CdHg4ZnS6 (Cm)

The starting structure is that of HgS (F-43m), with 1/6 of the Hg replaced by Zn and 1/6 of the Hg replaced by Cd in one ordered arrangement.

Structure relaxed by PBEsol in a DFT program. Also run on that structure: the hybrid HSE03. Relaxed separately: the machine-learned potential PET-OMat-S.

Computing times, on virtual CPUs of a shared Intel Xeon (Granite Rapids) server
Method | k-points | One run
PBEsol | 4×4×4 | 3.8 min on 1 CPU
r2SCAN | 4×4×4 | 1.8 min on 1 CPU
HSE03 | 3×3×2 | 6.1 min on 2 CPUs
PET-OMat-S | n/a | under 1 s on 1 CPU
One run is the wall time to compute the 12-atom cell from scratch, at fixed geometry with those k-points, plus any analysis of its bands, orbitals and charges, which differs between methods.

Spin-orbit coupling is left out of the properties listed below, though the crystal holds Hg. The formation energy's elemental references include the S8 molecule.

Band gap (eV): PBEsol gives 0.03, HSE03 gives 0.89
Formation energy (eV/atom): PBEsol gives −0.370, PET-OMat-S gives −0.317
Volume per atom (Å³): PBEsol gives 24.08, PET-OMat-S gives 25.57
Bulk modulus (GPa): PBEsol gives 63, PET-OMat-S gives 52

The PBEsol gap is so narrow that the bands may be crossed or inverted.

At 0 K, PBEsol finds no imaginary vibration at the zone centre.

data_CdHg4ZnS6
_symmetry_space_group_name_H-M 'Cm'
_symmetry_Int_Tables_number 8
_cell_length_a 7.071
_cell_length_b 12.248
_cell_length_c 7.076
_cell_angle_alpha 90
_cell_angle_beta 109.41
_cell_angle_gamma 90
loop_
_atom_site_label
_atom_site_fract_x
_atom_site_fract_y
_atom_site_fract_z
S1 0.2845 0.1554 0.382
S2 0.8133 0 0.3798
S3 0.2892 0.3322 0.8778
S4 0.2881 0 0.8488
Zn1 0.1651 0 0.4985
Cd1 0.6653 0 0.0015
Hg1 0.1677 0.1611 0.0025
Hg2 0.1677 0.3328 0.4984

Zn has 4 S at 2.34 to 2.35 Å; Cd has 4 S at 2.50 to 2.53 Å; Hg has 4 S at 2.53 to 2.56 Å.